Relaxed structures: In2GaAl2As5

In In2GaAl2As5, every As atom was replaced by P or Sb. Each began in the structure of In2GaAl2As5, and the atoms and the lattice relaxed within its symmetry.

In2GaAl2P5 (Cm), relaxed in PBEsol (VASP):
{"group": "Cm", "cell": {"a": 13.178, "b": 3.973, "c": 9.747, "beta": 119.46}, "sites": [["Al", "2a", 0.1934, 0, 0.7882], ["Al", "2a", 0.3989, 0, 0.5996], ["Ga", "2a", 0.1063, 0.5, 0.4117], ["In", "2a", 0.3042, 0.5, 0.2039], ["In", "2a", 0.4974, 0.5, 0.9982], ["P", "2a", 0.0155, 0, 0.2695], ["P", "2a", 0.0954, 0.5, 0.6483], ["P", "2a", 0.2006, 0, 0.0344], ["P", "2a", 0.3016, 0.5, 0.4626], ["P", "2a", 0.3868, 0, 0.8336]]}

In2GaAl2P5 (Cm), held on the lattice of In2GaAl2As5, relaxed in PBEsol (VASP):
{"group": "Cm", "cell": {"a": 13.678, "b": 4.126, "c": 10.115, "beta": 119.48}, "sites": [["Al", "2a", 0.1014, 0.5, 0.3998], ["Al", "2a", 0.3058, 0.5, 0.2102], ["Ga", "2a", 0.3938, 0, 0.5884], ["In", "2a", 0.0027, 0, 0.0031], ["In", "2a", 0.1961, 0, 0.7972], ["P", "2a", 0.1128, 0.5, 0.1659], ["P", "2a", 0.1983, 0, 0.5378], ["P", "2a", 0.2995, 0.5, 0.9648], ["P", "2a", 0.4041, 0, 0.3509], ["P", "2a", 0.4856, 0.5, 0.7319]]}
